ZnPbP2 (P-4m2)

ZnPbP2 was modelled from ZnSnP2 (P-4m2) by replacing Sn by Pb.

The geometry is from r2SCAN (VASP, 450 eV cutoff) under symmetry constraints. Single-point runs followed with the hybrid HSE06 (VASP). Values from PBEsol (Quantum ESPRESSO) and the machine-learned potential PET-MAD-S 1.6 follow a separate relaxation.

Computing times, on virtual CPUs of a shared Intel Xeon server
Method | k-points | One run
r2SCAN (VASP) | 7×7×5 | not given
PBEsol (Quantum ESPRESSO) | 7×7×5 | 5.7 min on 1 CPU
HLE17 (VASP) | 7×7×5 | not given
LAK (VASP) | 7×7×5 | not given
LC-ωPBE (VASP) | 4×4×3 | not given
HSE06 (VASP) | 4×4×3 | not given
PET-MAD-S 1.6 | n/a | under 1 s on 1 CPU
One run is the wall time to compute the 4-atom cell from scratch, at fixed geometry with those k-points, plus any analysis of its bands, orbitals and charges, which differs between methods.

Spin-orbit coupling is left out of the properties listed below, though the crystal holds Pb. The formation energy's elemental references include orthorhombic P.

The crystal is tetragonal (P-4m2). Its primitive cell in POSCAR format:
ZnPbP2
1.0
4.095 0 0
0 4.095 0
0 0 5.6924
P Zn Pb
2 1 1
Direct
0 0.5 0.2149
0.5 0 0.7851
0 0 0
0.5 0.5 0.5

Zn has 4 P at 2.39 Å.

Property | r2SCAN | HSE06 | PBEsol | PET-MAD-S 1.6
Band gap (eV) | 0.00 | 0.29 | 0.00 | n/a
Formation energy (eV/atom) | −0.078 | n/a | 0.025 | −0.086
Volume per atom (Å³) | 23.86 | n/a | 23.49 | 24.03
Bulk modulus (GPa) | n/a | n/a | 65 | 64
Shear modulus (GPa) | n/a | n/a | 33 | 32
Debye temperature from elasticity (K) | n/a | n/a | 272 | 271
Highest TO phonon at Γ (cm⁻¹) | n/a | n/a | 313 | 302

It has no band gap in r2SCAN.

At 0 K, PBEsol finds no imaginary vibration at the zone centre.